Trigonal Sr3Mo2O9 from first principles

This crystal was modelled from Ba3W2O9 (R-3c) by replacing Ba by Sr, then replacing W by Mo.

How was it computed?
Structure relaxed by LDA in the program VASP. Also run on that structure: the hybrid HSE06@PBE (GPAW) and r2SCAN (VASP). Relaxed separately: the machine-learned potential PET-MAD-S 1.6.

Computing times, on virtual CPUs of a shared server
Method | k-points | One run
LDA (VASP) | 3×3×3 | not given
r2SCAN (VASP) | 3×3×3 | not given
HSE06@PBE (GPAW) | 2×2×2 | 4.7 min on 8 CPUs
PET-MAD-S 1.6 | n/a | under 1 s on 1 CPU
One run is the wall time to compute the 28-atom cell from scratch, at fixed geometry with those k-points, plus any analysis of its bands, orbitals and charges, which differs between methods.

A machine-learned potential finds that this structure, once disturbed, distorts and gains at least 57 meV per atom. The HSE06@PBE k-mesh misses a band edge, which was reached by a step of 0.12 eV along the LDA bands. In LDA, the conduction edge lies off the points of symmetry and was only roughly located, which at times puts the electron mass 10% or more off.

Where are the atoms?
data_Sr3Mo2O9
_symmetry_space_group_name_H-M 'R-3c'
_symmetry_Int_Tables_number 167
_cell_length_a 9.57
_cell_length_b 9.57
_cell_length_c 13.192
_cell_angle_alpha 90
_cell_angle_beta 90
_cell_angle_gamma 120
loop_
_atom_site_label
_atom_site_fract_x
_atom_site_fract_y
_atom_site_fract_z
O1 0.1726 0.0043 0.0848
O2 0 0.1536 0.75
Sr1 0 0.3246 0.25
Mo1 0 0 0.1407

Mo has 6 O at 1.79 to 2.06 Å.

What does the calculation predict?
Property | Method and value
Band gap (eV) | LDA gives 2.68, HSE06@PBE gives 4.57, r2SCAN gives 3.08
Formation energy (eV/atom) | LDA gives −2.919
Volume per atom (Å³) | LDA gives 12.46, PET-MAD-S 1.6 gives 13.18
Harmonic-mean electron mass (m_e) | LDA gives 3.164
Harmonic-mean hole mass (m_e) | LDA gives 2.69

In LDA the gap is indirect; the valence edge is mainly O p; the conduction edge is mainly Mo d and O p.

What is known of its stability?
At 0 K, PET-MAD-S 1.6 finds it unstable against strain.